Relaxed structures: Mg2HfTi3O10

One point defect at a time was put into Mg2HfTi3O10: O vacancy (site 4 of 10); Ti vacancy (site 3 of 3). The perfect cell has 48 atoms. Its lattice was held, and the atoms relaxed.

A neutral O vacancy (site 4 of 10) in Mg2HfTi3O10 (Cm), 48-atom cell, relaxed in HSE06:
47
Lattice="4.9275 -5.687 -0.0437 4.9275 5.687 -0.0437 -0.0898 0 10.084" pbc="T T T"
O 1.817 -1.892 0.61
Ti 6.245 -1.908 0.635
O 6.766 0 0.55
O 1.817 1.892 0.61
Ti 6.245 1.908 0.635
Ti 1.285 0 0.673
O 4.486 -1.893 1.09
O 9.4 0 1.063
O 4.486 1.893 1.09
O 7.057 -1.903 2.417
Mg 7.907 0 2.424
O 7.057 1.903 2.417
Mg 2.998 -1.896 2.458
O 2.141 0 2.458
Mg 2.998 1.896 2.458
O 4.495 -1.878 3.812
O 9.385 0 3.773
O 4.495 1.878 3.812
O 1.824 -1.881 4.321
Ti 6.214 -1.887 4.3
Ti 1.307 0 4.263
O 6.74 0 4.257
O 1.824 1.881 4.321
Ti 6.214 1.887 4.3
O 7.922 -1.927 5.603
Hf 8.519 0 5.648
O 7.922 1.927 5.603
Hf 3.522 -1.811 5.688
Hf 3.522 1.811 5.688
O 5.445 -1.812 6.086
O 0.584 0 6.127
O 5.445 1.812 6.086
Mg 6.75 -1.901 7.57
O 2.689 -1.838 7.599
O 7.625 0 7.59
O 2.689 1.838 7.599
Mg 6.75 1.901 7.57
Mg 1.764 0 7.681
O 5.251 -1.905 8.916
O 5.251 1.905 8.916
O 0.302 0 8.988
Ti 3.528 -1.884 9.431
O 7.897 -1.913 9.419
Ti 8.407 0 9.388
Ti 3.528 1.884 9.431
O 7.897 1.913 9.419
O 2.978 0 9.494

A neutral O vacancy (site 4 of 10) in Mg2HfTi3O10 (Cm), 48-atom cell, relaxed in PBEsol:
47
Lattice="4.9306 -5.6898 -0.04 4.9306 5.6898 -0.04 -0.0824 0 10.0746" pbc="T T T"
O 1.818 -1.891 0.605
Ti 6.249 -1.909 0.636
O 6.764 0 0.555
O 1.818 1.891 0.605
Ti 6.249 1.909 0.636
Ti 1.288 0 0.661
O 4.486 -1.895 1.104
O 9.402 0 1.074
O 4.486 1.895 1.104
O 7.061 -1.908 2.424
Mg 7.891 0 2.424
O 7.061 1.908 2.424
Mg 2.989 -1.894 2.462
O 2.14 0 2.456
Mg 2.989 1.894 2.462
O 4.493 -1.862 3.814
O 9.384 0 3.765
O 4.493 1.862 3.814
O 1.824 -1.875 4.321
Ti 6.229 -1.892 4.308
Ti 1.297 0 4.251
O 6.751 0 4.259
O 1.824 1.875 4.321
Ti 6.229 1.892 4.308
O 7.935 -1.931 5.605
Hf 8.521 0 5.647
O 7.935 1.931 5.605
Hf 3.534 -1.817 5.683
Hf 3.534 1.817 5.683
O 5.448 -1.813 6.101
O 0.578 0 6.121
O 5.448 1.813 6.101
Mg 6.776 -1.904 7.57
O 2.701 -1.839 7.588
O 7.637 0 7.577
O 2.701 1.839 7.588
Mg 6.776 1.904 7.57
Mg 1.788 0 7.663
O 5.27 -1.909 8.908
O 5.27 1.909 8.908
O 0.316 0 8.968
Ti 3.538 -1.886 9.429
O 7.916 -1.913 9.415
Ti 8.423 0 9.389
Ti 3.538 1.886 9.429
O 7.916 1.913 9.415
O 2.994 0 9.484

A neutral O vacancy (site 4 of 10) in Mg2HfTi3O10 (Cm), 48-atom cell, relaxed in r2SCAN:
47
Lattice="4.9358 -5.6983 -0.0408 4.9358 5.6983 -0.0408 -0.084 0 10.0924" pbc="T T T"
O 1.817 -1.895 0.615
Ti 6.255 -1.912 0.641
O 6.773 0 0.559
O 1.817 1.895 0.615
Ti 6.255 1.912 0.641
Ti 1.286 0 0.674
O 4.489 -1.897 1.101
O 9.409 0 1.076
O 4.489 1.897 1.101
O 7.082 -1.907 2.426
Mg 7.912 0 2.432
O 7.082 1.907 2.426
Mg 3 -1.9 2.463
O 2.158 0 2.461
Mg 3 1.9 2.463
O 4.498 -1.873 3.817
O 9.394 0 3.779
O 4.498 1.873 3.817
O 1.831 -1.882 4.325
Ti 6.231 -1.893 4.309
Ti 1.308 0 4.259
O 6.755 0 4.267
O 1.831 1.882 4.325
Ti 6.231 1.893 4.309
O 7.946 -1.932 5.622
O 7.946 1.932 5.622
Hf 3.535 -1.818 5.696
Hf 8.537 0 5.661
Hf 3.535 1.818 5.696
O 5.453 -1.821 6.106
O 0.583 0 6.139
O 5.453 1.821 6.106
Mg 6.774 -1.908 7.577
O 2.689 -1.839 7.6
O 7.63 0 7.593
O 2.689 1.839 7.6
Mg 6.774 1.908 7.577
Mg 1.777 0 7.685
O 5.273 -1.91 8.919
O 5.273 1.91 8.919
O 0.312 0 8.987
Ti 3.54 -1.888 9.436
O 7.92 -1.918 9.423
Ti 8.425 0 9.396
Ti 3.54 1.888 9.436
O 7.92 1.918 9.423
O 2.992 0 9.497

A neutral Ti vacancy (site 3 of 3) in Mg2HfTi3O10 (Cm), 48-atom cell, spin-polarized, relaxed in HSE06:
47
Lattice="4.9275 -5.687 -0.0437 4.9275 5.687 -0.0437 -0.0898 0 10.084" pbc="T T T"
O 6.674 0 0.442
O 1.783 -1.908 0.547
O 1.783 1.908 0.547
Ti 6.18 -1.964 0.648
Ti 6.18 1.964 0.648
Ti 1.505 0 0.773
O 9.456 0 0.756
O 4.443 -1.983 1.096
O 4.443 1.983 1.096
O 7.079 -1.812 2.305
O 2.308 0 2.281
Mg 8.019 0 2.289
O 7.079 1.812 2.305
Mg 2.969 -1.925 2.497
Mg 2.969 1.925 2.497
O 4.506 -1.826 3.765
O 9.305 0 3.82
O 4.506 1.826 3.765
O 1.905 -2.113 4.251
Ti 6.222 -1.893 4.298
O 6.938 0 4.292
Ti 6.222 1.893 4.298
O 1.905 2.113 4.251
Hf 3.507 -1.863 5.591
Hf 3.507 1.863 5.591
Hf 8.473 0 5.686
O 7.99 -1.886 5.806
O 7.99 1.886 5.806
O 2.96 0 5.857
O 5.455 -1.863 6.038
O 5.455 1.863 6.038
O 0.335 0 7.177
Mg 6.712 -1.925 7.545
Mg 6.712 1.925 7.545
O 7.493 0 7.612
O 2.693 -1.915 7.658
Mg 2.276 0 7.655
O 2.693 1.915 7.658
O 0.192 0 8.47
O 5.222 -1.923 8.899
O 5.222 1.923 8.899
Ti 3.506 -1.961 9.41
O 7.871 -1.895 9.415
Ti 8.1 0 9.434
O 7.871 1.895 9.415
Ti 3.506 1.961 9.41
O 2.966 0 9.522

A neutral Ti vacancy (site 3 of 3) in Mg2HfTi3O10 (Cm), 48-atom cell, spin-polarized, relaxed in PBEsol:
47
Lattice="4.9306 -5.6898 -0.04 4.9306 5.6898 -0.04 -0.0824 0 10.0746" pbc="T T T"
O 6.678 0 0.455
Ti 6.186 -1.95 0.645
O 1.789 -1.914 0.551
O 1.789 1.914 0.551
Ti 6.186 1.95 0.645
Ti 1.503 0 0.76
O 9.476 0 0.767
O 4.446 -1.977 1.108
O 4.446 1.977 1.108
O 7.074 -1.808 2.334
O 2.31 0 2.288
Mg 8.05 0 2.288
O 7.074 1.808 2.334
Mg 2.95 -1.926 2.493
Mg 2.95 1.926 2.493
O 4.501 -1.85 3.759
O 9.298 0 3.814
O 4.501 1.85 3.759
O 1.898 -2.091 4.264
Ti 6.223 -1.901 4.29
O 6.902 0 4.327
Ti 6.223 1.901 4.29
O 1.898 2.091 4.264
Hf 3.514 -1.863 5.592
Hf 8.543 0 5.628
Hf 3.514 1.863 5.592
O 8.011 -1.884 5.803
O 2.955 0 5.844
O 8.011 1.884 5.803
O 5.462 -1.835 6.042
O 5.462 1.835 6.042
O 0.312 0 7.166
Mg 6.747 -1.913 7.536
Mg 6.747 1.913 7.536
O 2.707 -1.919 7.644
O 7.508 0 7.608
O 2.707 1.919 7.644
Mg 2.246 0 7.65
O 0.175 0 8.499
O 5.247 -1.914 8.891
O 5.247 1.914 8.891
Ti 3.518 -1.955 9.404
O 7.899 -1.9 9.419
Ti 8.127 0 9.405
O 7.899 1.9 9.419
Ti 3.518 1.955 9.404
O 2.982 0 9.512

A neutral Ti vacancy (site 3 of 3) in Mg2HfTi3O10 (Cm), 48-atom cell, spin-polarized, relaxed in r2SCAN:
47
Lattice="4.9358 -5.6983 -0.0408 4.9358 5.6983 -0.0408 -0.084 0 10.0924" pbc="T T T"
O 6.684 0 0.456
O 1.783 -1.913 0.551
O 1.783 1.913 0.551
Ti 6.189 -1.963 0.654
Ti 6.189 1.963 0.654
Ti 1.502 0 0.773
O 9.472 0 0.777
O 4.445 -1.983 1.106
O 4.445 1.983 1.106
O 7.099 -1.819 2.322
O 2.316 0 2.294
Mg 8.04 0 2.301
O 7.099 1.819 2.322
Mg 2.963 -1.925 2.502
Mg 2.963 1.925 2.502
O 4.507 -1.835 3.767
O 9.329 0 3.826
O 4.507 1.835 3.767
O 1.901 -2.103 4.266
Ti 6.233 -1.9 4.301
O 6.952 0 4.302
Ti 6.233 1.9 4.301
O 1.901 2.103 4.266
Hf 3.517 -1.864 5.601
Hf 3.517 1.864 5.601
Hf 8.511 0 5.677
O 8.02 -1.89 5.818
O 8.02 1.89 5.818
O 2.967 0 5.861
O 5.466 -1.848 6.052
O 5.466 1.848 6.052
O 0.332 0 7.175
Mg 6.74 -1.923 7.55
Mg 6.74 1.923 7.55
O 7.506 0 7.615
O 2.691 -1.918 7.658
Mg 2.264 0 7.661
O 2.691 1.918 7.658
O 0.195 0 8.496
O 5.246 -1.921 8.902
O 5.246 1.921 8.902
Ti 3.519 -1.96 9.412
O 7.902 -1.9 9.42
Ti 8.125 0 9.436
O 7.902 1.9 9.42
Ti 3.519 1.96 9.412
O 2.98 0 9.525
